Ru4Pt (P-3m1)

This crystal was derived from Ru4Ir (P-3m1; itself made from Ru by substitution) by replacing Ir by Pt.

Structure relaxed by PBE in the program VASP. Relaxed separately: the machine-learned potential PET-OMat-S.

Computing times, on virtual CPUs of a shared server
Method | k-points | One run
PBE (VASP) | 14×14×2 | 3.9 min on 2 CPUs
LAK (VASP) | 14×14×2 | 22 min on 6 CPUs
PET-OMat-S | n/a | under 1 s on 1 CPU
One run is the wall time to compute the 10-atom cell from scratch, at fixed geometry with those k-points, plus any analysis of its bands, orbitals and charges, which differs between methods.

The density of states is a broadened average over interpolated bands, and can be 20% or more from the value at the Fermi level itself.

The crystal is trigonal (P-3m1). Its primitive cell in POSCAR format:
Ru4Pt
1.0
0 1.3656 -2.3652
0 1.3656 2.3652
21.9137 0 0
Ru Pt
8 2
Direct
0.3333 0.6667 0.0486
0.6667 0.3333 0.147
0.3333 0.6667 0.245
0.6667 0.3333 0.3401
0.3333 0.6667 0.6599
0.6667 0.3333 0.755
0.3333 0.6667 0.853
0.6667 0.3333 0.9514
0.3333 0.6667 0.4441
0.6667 0.3333 0.5559

Formation energy (eV/atom): PBE gives 0.004, PET-OMat-S gives 0.000
Volume per atom (Å³): PBE gives 14.16, PET-OMat-S gives 14.15
Bulk modulus (GPa): PET-OMat-S gives 280
Density of states at E_F (states/eV per atom): PBE gives 0.99

It has no band gap in PBE, and the states at the Fermi level are mainly Ru d and Pt d.

At 0 K, PET-OMat-S finds no imaginary vibration at the zone centre.